Relaxed structures: In2AlBSb4

In In2AlBSb4, one In atom in 8 was replaced by Zn, Ga or Sn. All runs used one cell of 32 atoms, in which the atoms and the lattice relaxed.

In2AlBSb4 (Pmm2), relaxed in HISS+SOC:
{"group": "Pmm2", "cell": {"a": 4.255, "b": 8.576, "c": 6.197}, "sites": [["Al", "1a", 0, 0, 0.0055], ["B", "1b", 0, 0.5, 0.9891], ["In", "2h", 0.5, 0.2692, 0.4987], ["Sb", "1c", 0.5, 0, 0.2553], ["Sb", "1d", 0.5, 0.5, 0.1847], ["Sb", "2g", 0, 0.2759, 0.7841]]}

Zn substituting for In in In2AlBSb4 (Pmm2), 1 in 8, relaxed in r2SCAN:
32
Lattice="-8.5082 0.0038 -6.2322 8.5082 0.0038 -6.2322 0 -8.5884 6.2374" pbc="T T T"
Sb -2.123 -4.308 -7.369
Sb 2.127 -4.28 -7.375
Al 0.008 -8.547 -6.22
B -4.277 -4.302 -6.182
B 0.013 -4.309 -6.136
B 4.241 -4.309 -6.136
Sb -4.271 -2.365 -4.901
Sb 0.013 -2.35 -4.9
Sb 4.241 -2.35 -4.9
Sb 0.128 -6.203 -4.806
Sb 4.126 -6.203 -4.806
In -6.381 -6.278 -3.102
In -2.085 -6.281 -3.122
In 6.339 -6.281 -3.122
Zn 2.127 -6.238 -3.111
In 2.127 -2.357 -3.078
In -6.381 -2.259 -3.074
In -2.13 -2.319 -3.106
In 6.384 -2.319 -3.106
Sb 2.127 -8.432 -1.693
Sb -2.137 -8.582 -1.569
Sb 2.127 -0.014 -1.576
Sb 2.127 -4.419 -1.213
Sb -2.131 -4.312 -1.137
Al 0.043 -8.582 -0.073
Al 4.211 -8.582 -0.073
Al -4.262 -8.55 0.012
B 0.023 -4.305 0.051
Sb -0.011 -6.232 1.336
Sb 4.265 -6.232 1.336
Sb 0.017 -2.369 1.332
Sb -2.117 -8.586 4.663

Zn substituting for In in In2AlBSb4 (Pmm2), 1 in 8, relaxed in PBEsol:
32
Lattice="-8.438 0.0038 -6.2005 8.438 0.0038 -6.2005 0 -8.5393 6.2057" pbc="T T T"
Sb -2.12 0.004 -7.778
Sb -2.105 -4.285 -7.313
Sb 2.11 -4.257 -7.319
Al 0.05 0.004 -6.278
Al 4.169 0.004 -6.278
Al 0.008 -8.496 -6.179
B -4.241 -4.277 -6.154
B 0.01 -4.284 -6.111
B 4.209 -4.284 -6.111
Sb -4.238 -2.361 -4.88
Sb 0.015 -2.344 -4.88
Sb 4.204 -2.344 -4.88
Sb 0.132 -6.156 -4.783
Sb 4.087 -6.156 -4.783
In -6.329 -6.232 -3.084
In -2.068 -6.235 -3.104
Zn 2.11 -6.177 -3.096
In 6.287 -6.235 -3.104
In 2.11 -2.359 -3.057
In -6.329 -2.256 -3.051
In -2.113 -2.319 -3.088
In 6.332 -2.319 -3.088
Sb 2.11 -8.371 -1.712
Sb -2.099 0.001 -1.578
Sb 2.11 -0.016 -1.58
Sb 2.11 -4.402 -1.186
Sb -2.114 -4.288 -1.112
Al -4.227 -8.499 0.021
B 0.022 -4.281 0.047
Sb -0.012 -6.191 1.324
Sb 4.231 -6.191 1.324
Sb 0.019 -2.365 1.32

Zn substituting for In in In2AlBSb4 (Pmm2), 1 in 8, relaxed in HSE06:
32
Lattice="-8.4118 0.0016 -6.2546 8.4118 0.0016 -6.2546 0 -8.5886 6.2568" pbc="T T T"
Sb -2.109 0.001 -7.845
Sb -2.102 -4.306 -7.398
Sb 2.103 -4.282 -7.407
Al 0.043 -0.001 -6.314
Al 4.162 -0.001 -6.314
Al 0.01 -8.555 -6.242
B -4.227 -4.298 -6.202
B 0.009 -4.309 -6.173
B 4.197 -4.309 -6.173
Sb 0.124 -6.2 -4.855
Sb 4.082 -6.2 -4.855
Sb -4.221 -2.372 -4.925
Sb 0.013 -2.365 -4.926
Sb 4.193 -2.365 -4.926
In -6.309 -6.279 -3.102
In -2.055 -6.281 -3.118
In 6.261 -6.281 -3.118
Zn 2.103 -6.238 -3.097
In 2.103 -2.368 -3.082
In -6.309 -2.263 -3.077
In -2.105 -2.321 -3.109
In 6.31 -2.321 -3.109
Sb 2.103 -8.449 -1.701
Sb -2.096 0 -1.591
Sb 2.103 -0.02 -1.601
Sb 2.103 -4.409 -1.2
Sb -2.104 -4.308 -1.143
Al -4.215 -8.556 0.012
B 0.021 -4.299 0.052
Sb -0.015 -6.224 1.329
Sb 4.221 -6.224 1.329
Sb 0.015 -2.373 1.33

Ga substituting for In in In2AlBSb4 (Pmm2), 1 in 8, relaxed in r2SCAN:
32
Lattice="-8.5659 -0.0007 -6.2035 8.5659 -0.0007 -6.2035 0 -8.6078 6.2025" pbc="T T T"
Sb -2.162 -0.005 -7.77
Sb -2.115 -4.324 -7.33
Sb 2.141 -4.287 -7.337
B -4.28 -4.334 -6.162
B 0.035 -4.312 -6.099
B 4.248 -4.312 -6.099
Sb -4.293 -2.393 -4.885
Sb 0.009 -2.348 -4.874
Sb 4.273 -2.348 -4.874
Sb 0.085 -6.231 -4.779
Sb 4.198 -6.231 -4.779
In -6.424 -6.279 -3.097
In -2.132 -6.297 -3.093
Ga 2.141 -6.264 -3.103
In 6.415 -6.297 -3.093
In -6.424 -2.292 -3.095
In -2.146 -2.331 -3.096
In 2.141 -2.316 -3.089
In 6.429 -2.331 -3.096
Sb 2.141 -8.498 -1.686
Sb -2.121 -0.004 -1.566
Sb 2.141 -4.38 -1.22
Sb -2.167 -4.323 -1.126
Al 0.02 -8.597 -0.083
Al 4.263 -8.597 -0.083
Al -8.549 -8.599 -0.002
Al -4.3 -8.599 -0.002
B -0.003 -4.333 0.041
Sb -0.008 -6.254 1.327
Sb 4.291 -6.254 1.327
Sb 0.01 -2.392 1.319
Sb 2.141 -8.602 4.636

Ga substituting for In in In2AlBSb4 (Pmm2), 1 in 8, relaxed in PBEsol:
32
Lattice="-8.4968 -0.0009 -6.1725 8.4968 -0.0009 -6.1725 0 -8.5673 6.1712" pbc="T T T"
Sb -2.146 -0.006 -7.744
Sb -2.099 -4.304 -7.273
Sb 2.124 -4.268 -7.282
Al 0.016 -8.557 -6.166
B -4.249 -4.313 -6.137
B 0.031 -4.293 -6.074
B 4.218 -4.293 -6.074
Sb -4.259 -2.391 -4.867
Sb 0.009 -2.347 -4.856
Sb 4.24 -2.347 -4.856
Sb 0.083 -6.191 -4.761
Sb 4.165 -6.191 -4.761
In -2.118 -6.256 -3.074
In 6.366 -6.256 -3.074
In -6.373 -6.237 -3.078
Ga 2.124 -6.218 -3.084
In -6.373 -2.294 -3.075
In -2.13 -2.335 -3.076
In 2.124 -2.317 -3.068
In 6.378 -2.335 -3.076
Sb 2.124 -8.457 -1.696
Sb -2.102 -0.006 -1.572
Sb 2.124 -4.359 -1.191
Sb -2.149 -4.304 -1.101
Al 0.023 -8.559 -0.081
Al 4.225 -8.559 -0.081
Al -4.265 -8.556 0.006
B 0 -4.312 0.035
Sb -0.007 -6.217 1.312
Sb 4.255 -6.217 1.312
Sb 0.01 -2.39 1.305
Sb 2.124 -8.561 4.601

Ga substituting for In in In2AlBSb4 (Pmm2), 1 in 8, relaxed in HSE06:
32
Lattice="-8.529 -0.001 -6.195 8.529 -0.001 -6.195 0 -8.5878 6.1937" pbc="T T T"
Sb -2.152 -0.006 -7.76
Sb -2.109 -4.314 -7.319
Sb 2.132 -4.279 -7.325
B -4.263 -4.322 -6.157
B 0.03 -4.302 -6.098
B 4.234 -4.302 -6.098
Sb -4.274 -2.392 -4.878
Sb 0.009 -2.351 -4.87
Sb 4.256 -2.351 -4.87
Sb 0.081 -6.21 -4.778
Sb 4.184 -6.21 -4.778
In -6.397 -6.266 -3.092
In -2.124 -6.283 -3.088
In 6.388 -6.283 -3.088
Ga 2.132 -6.249 -3.099
In -6.397 -2.288 -3.089
In -2.136 -2.325 -3.091
In 2.132 -2.312 -3.085
In 6.401 -2.325 -3.091
Sb 2.132 -8.482 -1.682
Sb -2.112 -0.005 -1.565
Sb 2.132 -4.367 -1.211
Sb -2.156 -4.313 -1.124
Al 0.02 -8.577 -0.077
Al 4.244 -8.577 -0.077
Al -8.512 -8.579 0.001
Al -4.281 -8.579 0.001
B -0.001 -4.321 0.038
Sb -0.008 -6.232 1.323
Sb 4.272 -6.232 1.323
Sb 0.01 -2.391 1.317
Sb 2.132 -8.584 4.627

Ga substituting for In in In2AlBSb4 (Pmm2), 1 in 8, relaxed in HISS+SOC:
32
Lattice="-8.4853 -0.0009 -6.1563 8.4853 -0.0009 -6.1563 0 -8.5492 6.1551" pbc="T T T"
Sb -2.14 -0.004 -7.713
Sb -2.099 -4.295 -7.282
Sb 2.121 -4.259 -7.288
B -4.242 -4.303 -6.121
B 0.03 -4.284 -6.063
B 4.213 -4.284 -6.063
Sb -4.251 -2.382 -4.843
Sb 0.008 -2.342 -4.835
Sb 4.235 -2.342 -4.835
Sb 0.082 -6.182 -4.744
Sb 4.161 -6.182 -4.744
In -2.112 -6.259 -3.07
In 6.355 -6.259 -3.07
In -6.364 -6.243 -3.07
Ga 2.121 -6.225 -3.078
In -6.364 -2.273 -3.071
In -2.125 -2.309 -3.07
In 2.121 -2.297 -3.066
In 6.368 -2.309 -3.07
Sb 2.121 -8.444 -1.672
Sb -2.103 -0.003 -1.557
Sb 2.121 -4.346 -1.212
Sb -2.144 -4.294 -1.126
Al 0.02 -8.539 -0.071
Al 4.222 -8.539 -0.071
Al -8.469 -8.541 0.004
Al -4.259 -8.541 0.004
B -0.001 -4.302 0.035
Sb -0.007 -6.203 1.32
Sb 4.249 -6.203 1.32
Sb 0.009 -2.381 1.313
Sb 2.121 -8.546 4.597

Sn substituting for In in In2AlBSb4 (Pmm2), 1 in 8, relaxed in r2SCAN:
32
Lattice="-8.7076 -0.0048 -6.1979 8.7076 -0.0048 -6.1979 0 -8.6157 6.1913" pbc="T T T"
Sb -2.184 -0.01 -7.767
Sb 2.177 -0.031 -7.767
Sb -2.141 -4.314 -7.295
Sb 2.177 -4.303 -7.314
B -4.297 -4.332 -6.176
B 0.046 -4.299 -6.153
B 4.308 -4.299 -6.153
Al -4.365 -0.028 -6.247
Sb -0.023 -6.246 -4.867
Sb -4.343 -2.396 -4.877
Sb 0.006 -2.372 -4.858
Sb 4.348 -2.372 -4.858
In -6.531 -6.27 -3.114
In -2.196 -6.279 -3.074
Sn 2.177 -6.281 -3.093
In 6.549 -6.279 -3.074
In -6.531 -2.356 -3.137
In -2.178 -2.346 -3.097
In 2.177 -2.321 -3.102
In 6.532 -2.346 -3.097
Sb -2.17 -0.005 -1.569
Sb -2.212 -4.309 -1.097
Sb 2.177 -4.282 -1.091
Al -0.021 -8.612 -0.043
Al 4.374 -8.612 -0.043
B -0.057 -4.328 0.022
Al 0.011 -0.023 -0.049
Sb -4.331 -6.241 1.331
Sb -0.012 -6.245 1.328
Sb 4.366 -6.245 1.328
Sb -0.01 -2.391 1.32
Sb 2.177 -8.604 4.616

Sn substituting for In in In2AlBSb4 (Pmm2), 1 in 8, relaxed in PBEsol:
32
Lattice="-8.6529 -0.005 -6.1572 8.6529 -0.005 -6.1572 0 -8.5662 6.1503" pbc="T T T"
Sb -2.17 -0.011 -7.733
Sb 2.163 -0.037 -7.728
Sb -2.125 -4.289 -7.222
Sb 2.163 -4.278 -7.245
Al -4.337 -0.026 -6.207
B -4.273 -4.308 -6.139
B 0.046 -4.276 -6.115
B 4.28 -4.276 -6.115
Sb -4.316 -2.392 -4.852
Sb -0.027 -6.202 -4.841
Sb 0.007 -2.369 -4.829
Sb 4.32 -2.369 -4.829
In -6.49 -6.216 -3.096
In -2.182 -6.227 -3.052
Sn 2.163 -6.229 -3.068
In 6.508 -6.227 -3.052
In -6.49 -2.358 -3.118
In -2.165 -2.35 -3.076
In 2.163 -2.323 -3.077
In 6.491 -2.35 -3.076
Sb -2.157 -0.006 -1.576
Sb -2.202 -4.284 -1.065
Sb 2.163 -4.251 -1.051
Al 0.011 -0.021 -0.05
Al -0.02 -8.565 -0.044
Al 4.347 -8.565 -0.044
B -0.054 -4.303 0.019
Sb -4.299 -6.197 1.316
Sb -0.013 -6.201 1.314
Sb 4.339 -6.201 1.314
Sb -0.011 -2.387 1.305
Sb 2.163 -8.55 4.569

Sn substituting for In in In2AlBSb4 (Pmm2), 1 in 8, relaxed in HSE06:
32
Lattice="-8.6845 -0.0036 -6.1766 8.6845 -0.0036 -6.1766 0 -8.5955 6.1716" pbc="T T T"
Sb -2.179 -0.009 -7.745
Sb 2.171 -0.026 -7.749
Sb -2.137 -4.303 -7.262
Sb 2.171 -4.291 -7.28
B -4.291 -4.322 -6.16
Al -4.354 -0.027 -6.222
B 0.046 -4.288 -6.133
B 4.296 -4.288 -6.133
Sb -4.333 -2.398 -4.861
Sb -0.02 -6.221 -4.846
Sb 0.005 -2.372 -4.841
Sb 4.337 -2.372 -4.841
In -2.191 -6.26 -3.062
Sn 2.171 -6.259 -3.08
In 6.533 -6.26 -3.062
In -6.513 -6.25 -3.101
In -6.513 -2.355 -3.125
In -2.173 -2.345 -3.085
In 2.171 -2.314 -3.093
In 6.515 -2.345 -3.085
Sb -2.164 -0.005 -1.569
Sb -2.206 -4.299 -1.086
Sb 2.171 -4.268 -1.083
Al -0.02 -8.591 -0.041
Al 4.362 -8.591 -0.041
B -0.051 -4.319 0.017
Al 0.011 -0.023 -0.046
Sb -4.323 -6.218 1.331
Sb -0.01 -6.223 1.323
Sb 4.353 -6.223 1.323
Sb -0.009 -2.395 1.315
Sb 2.171 -8.581 4.599
